Relaxed structures: WP2

The amount of Sc in WP2 was varied, by putting it in place of one W atom in cells of 36, 18 and 12 atoms. In each cell the atoms and the lattice relaxed.

Sc substituting for W in WP2 (C2/m), 8.33% Sc, relaxed in r2SCAN (VASP):
36
Lattice="0.6089 4.8196 6.5225 0.6089 -4.8196 6.5225 8.5542 0 0.0224" pbc="T T T"
P 3.138 0 0.65
Sc 0.641 0 1.332
P 1.37 -1.645 3.122
P 5.612 0 3.124
P 1.37 1.645 3.122
P 3.523 -1.627 3.442
P 3.523 1.627 3.442
P 7.75 0 3.476
W 4.307 -3.213 5.186
W 8.551 -1.607 5.198
W 4.259 0 5.184
W 8.551 1.607 5.198
W 4.307 3.213 5.186
P 1.835 -3.143 5.853
P 6.078 -1.6 5.888
P 1.803 0 5.864
P 6.078 1.6 5.888
P 1.835 3.143 5.853
P 7.92 -3.137 7.109
P 7.92 3.137 7.109
P 3.681 -1.593 7.189
P 7.943 0 7.202
P 3.681 1.593 7.189
W 5.492 -3.182 7.87
W 1.208 -1.577 7.868
W 5.482 0 7.895
W 1.208 1.577 7.868
W 5.492 3.182 7.87
P 6.256 -1.606 9.636
P 1.967 0 9.634
P 6.256 1.606 9.636
P 8.433 -1.601 9.984
P 4.142 0 9.975
P 8.433 1.601 9.984
W 9.144 0 11.759
P 6.707 0 12.428

Sc substituting for W in WP2 (C2/m), 8.33% Sc, relaxed in PBEsol (VASP):
36
Lattice="0.6119 4.7455 6.5095 0.6119 -4.7455 6.5095 8.5323 0 0.0283" pbc="T T T"
P 3.106 0 0.666
Sc 0.629 0 1.314
P 1.357 -1.608 3.117
P 5.601 0 3.125
P 1.357 1.608 3.117
P 3.521 -1.601 3.432
P 3.521 1.601 3.432
P 7.758 0 3.463
W 4.299 -3.165 5.185
W 8.538 -1.584 5.2
W 4.255 0 5.179
W 8.538 1.584 5.2
W 4.299 3.165 5.185
P 1.85 -3.105 5.833
P 1.821 0 5.844
P 1.85 3.105 5.833
P 6.084 -1.574 5.871
P 6.084 1.574 5.871
P 7.893 -3.099 7.121
P 7.893 3.099 7.121
P 3.659 -1.574 7.185
P 7.909 0 7.2
P 3.659 1.574 7.185
W 1.207 -1.555 7.849
W 1.207 1.555 7.849
W 5.482 -3.138 7.858
W 5.472 0 7.875
W 5.482 3.138 7.858
P 6.24 -1.582 9.624
P 1.962 0 9.621
P 6.24 1.582 9.624
P 8.422 -1.577 9.965
P 4.143 0 9.951
P 8.422 1.577 9.965
W 9.134 0 11.738
P 6.714 0 12.395

Sc substituting for W in WP2 (C2/m), 16.7% Sc, relaxed in r2SCAN (VASP):
18
Lattice="4.3186 -4.8575 0.0243 -4.3186 -4.8575 -0.0243 3.6839 0 -6.4964" pbc="T T T"
P 2.442 -8.027 -5.936
P 2.442 -1.688 -5.936
P 2.538 -4.858 -5.831
W 4.307 -6.475 -5.167
Sc 0.013 -4.858 -5.183
W 4.307 -3.24 -5.167
P 0.774 -6.524 -3.394
P 5.039 -4.858 -3.364
P 0.774 -3.191 -3.394
P 2.944 -6.492 -3.059
P 2.944 -3.223 -3.059
P -1.453 -4.858 -3.034
W -0.605 -6.489 -1.345
W 3.654 -4.858 -1.289
W -0.605 -3.226 -1.345
P 1.222 -8.025 -0.654
P 1.196 -4.858 -0.658
P 1.222 -1.69 -0.654

Sc substituting for W in WP2 (C2/m), 16.7% Sc, relaxed in PBEsol (VASP):
18
Lattice="4.3051 -4.7742 0.0264 -4.3051 -4.7742 -0.0264 3.669 0 -6.4793" pbc="T T T"
P 2.419 -7.897 -5.899
P 2.419 -1.652 -5.899
P 2.499 -4.774 -5.812
W 4.29 -6.36 -5.153
Sc -0.002 -4.774 -5.185
W 4.29 -3.188 -5.153
P 0.758 -6.403 -3.385
P 0.758 -3.146 -3.385
P 5.019 -4.774 -3.349
P 2.939 -6.38 -3.055
P 2.939 -3.168 -3.055
P -1.427 -4.774 -3.042
W -0.601 -6.377 -1.335
W 3.645 -4.774 -1.284
W -0.601 -3.172 -1.335
P 1.233 -7.898 -0.661
P 1.212 -4.774 -0.666
P 1.233 -1.651 -0.661

Sc substituting for W in WP2 (C2/m), 25% Sc, relaxed in r2SCAN (VASP):
12
Lattice="-4.3317 1.6124 -0.0301 0.0265 6.5211 -0.0214 -0.6449 -1.6108 -6.5497" pbc="T T T"
P -1.831 0.104 -6.026
P -1.867 3.234 -5.972
W -4.342 3.244 -5.269
Sc -4.287 6.507 -5.244
P -3.546 1.67 -3.422
P -3.561 4.824 -3.422
P -1.355 1.637 -3.091
P -1.428 4.882 -3.067
W -0.609 3.265 -1.353
W -0.645 0.01 -1.32
P -3.13 6.45 -0.752
P -3.101 3.308 -0.67

Sc substituting for W in WP2 (C2/m), 25% Sc, relaxed in PBEsol (VASP):
12
Lattice="-4.3152 1.5841 -0.0342 0.0245 6.4018 -0.021 -0.6483 -1.5815 -6.5309" pbc="T T T"
P -1.852 0.09 -5.987
P -1.879 3.182 -5.938
W -4.334 3.187 -5.254
Sc -4.289 6.391 -5.25
P -3.55 1.632 -3.417
P -3.559 4.748 -3.415
P -1.35 1.608 -3.09
P -1.406 4.791 -3.071
W -0.64 0.012 -1.316
W -0.605 3.204 -1.341
P -3.098 6.341 -0.757
P -3.073 3.241 -0.682
